Relaxed structures: InAl2As3

One point defect at a time was put into InAl2As3: As vacancy (next to 3 Al and 1 In); In interstitial; H interstitial. The perfect cell has 54 atoms. Its lattice was held, and the atoms relaxed.

A neutral As vacancy (next to 3 Al and 1 In) in InAl2As3 (P3m1), 54-atom cell, spin-polarized, relaxed in PBEsol:
{"group": "R3m", "cell": {"a": 12.322, "c": 30.212}, "sites": [["Al", "9b", 0.099, 0.5495, 0.5552], ["Al", "9b", 0.1105, 0.221, 0.2201], ["Al", "9b", 0.1107, 0.2213, 0.5543], ["Al", "9b", 0.2179, 0.109, 0.1101], ["Al", "9b", 0.2219, 0.111, 0.4468], ["Al", "9b", 0.2222, 0.1111, 0.7816], ["As", "3a", 0, 0, 0.2461], ["As", "3a", 0, 0, 0.5806], ["As", "9b", 0.1095, 0.5548, 0.4733], ["As", "9b", 0.1108, 0.2217, 0.473], ["As", "9b", 0.111, 0.222, 0.1385], ["As", "9b", 0.1974, 0.0987, 0.0279], ["As", "9b", 0.2221, 0.4443, 0.3675], ["As", "9b", 0.2222, 0.4444, 0.0328], ["As", "18c", 0.003, 0.3349, 0.2477], ["In", "3a", 0, 0, 0.3333], ["In", "3a", 0, 0, 0.6679], ["In", "3a", 0, 0, 0.9675], ["In", "18c", 0.0057, 0.3354, 0.6688]]}

A neutral In interstitial in InAl2As3 (P3m1), 54-atom cell, relaxed in PBEsol:
{"group": "R3m", "cell": {"a": 12.322, "c": 30.212}, "sites": [["Al", "3a", 0, 0, 0.3292], ["Al", "3a", 0, 0, 0.6639], ["Al", "3a", 0, 0, 0.9952], ["Al", "9b", 0.1107, 0.2214, 0.8885], ["Al", "9b", 0.111, 0.2219, 0.5591], ["Al", "9b", 0.1111, 0.2221, 0.2221], ["Al", "18c", 0.0021, 0.334, 0.9951], ["As", "3a", 0, 0, 0.2477], ["As", "3a", 0, 0, 0.5837], ["As", "3a", 0, 0, 0.9138], ["As", "9b", 0.1003, 0.2005, 0.4789], ["As", "9b", 0.1097, 0.2193, 0.1412], ["As", "9b", 0.1109, 0.5555, 0.4742], ["As", "9b", 0.2177, 0.4355, 0.3542], ["As", "9b", 0.2221, 0.111, 0.3541], ["As", "9b", 0.2221, 0.4443, 0.6865], ["As", "18c", 0.0014, 0.3336, 0.9139], ["In", "3a", 0, 0, 0.7522], ["In", "9b", 0.2066, 0.4131, 0.4441], ["In", "9b", 0.2193, 0.4387, 0.107], ["In", "9b", 0.2222, 0.4444, 0.7731]]}

A neutral H interstitial in InAl2As3 (P3m1), 54-atom cell, relaxed in PBEsol:
{"group": "R3m", "cell": {"a": 12.322, "c": 30.212}, "sites": [["Al", "3a", 0, 0, 0.0035], ["Al", "3a", 0, 0, 0.3373], ["Al", "3a", 0, 0, 0.6897], ["Al", "9b", 0.2161, 0.108, 0.7756], ["Al", "9b", 0.2195, 0.1097, 0.4447], ["Al", "9b", 0.2209, 0.1104, 0.1106], ["Al", "18c", 0.0023, 0.3335, 0.0033], ["As", "3a", 0, 0, 0.2562], ["As", "3a", 0, 0, 0.5994], ["As", "3a", 0, 0, 0.9222], ["As", "9b", 0.1084, 0.5542, 0.1364], ["As", "9b", 0.1086, 0.5543, 0.4687], ["As", "9b", 0.1102, 0.5551, 0.8023], ["As", "9b", 0.2174, 0.4347, 0.3613], ["As", "9b", 0.222, 0.111, 0.0289], ["As", "9b", 0.222, 0.111, 0.3629], ["As", "18c", 0.0001, 0.3353, 0.2557], ["H", "3a", 0, 0, 0.7473], ["In", "9b", 0.1054, 0.2109, 0.5565], ["In", "9b", 0.1103, 0.5552, 0.8892], ["In", "9b", 0.1105, 0.5553, 0.5549]]}
